Relaxed structures: CsAu3Se2

In CsAu3Se2, every Se atom was replaced by S or Te. Each began in the structure of CsAu3Se2, and the atoms and the lattice relaxed within its symmetry.

CsAu3Se2 (P-3m1), relaxed in SCAN (VASP):
{"group": "P-3m1", "cell": {"a": 6.371, "c": 5.246}, "sites": [["Au", "3e", 0, 0.5, 0], ["Cs", "1b", 0, 0, 0.5], ["Se", "2d", "1/3", "2/3", 0.7005]]}

CsAu3S2 (P-3m1), relaxed in SCAN (VASP):
{"group": "P-3m1", "cell": {"a": 6.321, "c": 5.086}, "sites": [["Au", "3e", 0, 0.5, 0], ["Cs", "1b", 0, 0, 0.5], ["S", "2d", "1/3", "2/3", 0.7251]]}

CsAu3Te2 (P-3m1), relaxed in SCAN (VASP):
{"group": "P-3m1", "cell": {"a": 6.866, "c": 5.142}, "sites": [["Au", "3e", 0, 0.5, 0], ["Cs", "1b", 0, 0, 0.5], ["Te", "2d", "1/3", "2/3", 0.6838]]}

CsAu3Te2 (P-3m1), held on the lattice of CsAu3Se2, relaxed in SCAN (VASP):
{"group": "P-3m1", "cell": {"a": 6.37, "c": 5.248}, "sites": [["Au", "3e", 0, 0.5, 0], ["Cs", "1b", 0, 0, 0.5], ["Te", "2d", "1/3", "2/3", 0.6589]]}
